Orthorhombic MgRh3In2 from first principles

The starting structure is a calculated one from the Alexandria database (agm005725249).

Method
r2SCAN: meta-GGA DFT (VASP), gave the structure
PBEsol: plane-wave DFT (GPAW), relaxed for itself
PET-OMAD-S: machine-learned potential, relaxed for itself

Computing times, on virtual CPUs of a shared Intel Xeon server
Method | k-points | One run
r2SCAN (VASP) | 7×7×5 | not given
r2SCAN (GPAW) | 7×7×5 | 8.2 min on 8 CPUs
PBEsol (GPAW) | 7×7×5 | 2.7 min on 8 CPUs
v2-sregTM (VASP) | 7×7×5 | not given
PET-OMAD-S | n/a | under 1 s on 1 CPU
PBEsol+DMFT (w2dynamics) | 8×6×8 | not given
One run is the wall time to compute the 12-atom cell from scratch, at fixed geometry with those k-points, plus any analysis of its bands, orbitals and charges, which differs between methods. DMFT's k-points and times are for primitive cells, which can have fewer atoms, and one run covers its bands and all the iterations of its loop.

The density of states is a broadened average over interpolated bands, and can be 20% or more from the value at the Fermi level itself.

Structure
The crystal is orthorhombic (Cmmm). Its primitive cell in extended XYZ format, in Å:
12
Lattice="2.2444 -6.7293 0 2.2444 6.7293 0 0 0 6.3234" pbc="T T T"
Mg 2.244 -4.46 0
Mg 2.244 4.46 0
Rh 0 0 1.574
Rh 0 0 4.749
Rh 2.244 -2.247 1.569
Rh 2.244 2.247 4.755
Rh 2.244 2.247 1.569
Rh 2.244 -2.247 4.755
In 2.244 0 0
In 2.244 0 3.162
In 2.244 -4.482 3.162
In 2.244 4.482 3.162

Stability
At 0 K, PET-OMAD-S finds no imaginary vibration in a supercell of 24 atoms.

Properties
Property | Method and value
Formation energy (eV/atom) | r2SCAN gives −0.580, PBEsol gives −0.513, PET-OMAD-S gives −0.499
Volume per atom (Å³) | r2SCAN gives 15.92, PBEsol gives 15.75, PET-OMAD-S gives 15.70
Bulk modulus (GPa) | PET-OMAD-S gives 148
Density of states within 0.4 eV of E_F (states/eV per atom) | r2SCAN gives 0.25, PBEsol gives 0.28

It has no band gap in r2SCAN, and the states at the Fermi level are mainly Rh d. Dynamical mean-field theory (PBEsol+DMFT in w2dynamics; U = 4.5 eV and J = 0.67 eV on Rh d) describes the paramagnet at 600 K. Such results depend on U and J. The paramagnet is a Fermi liquid. It has a mass enhancement of 1.1 and no large unscreened d moment.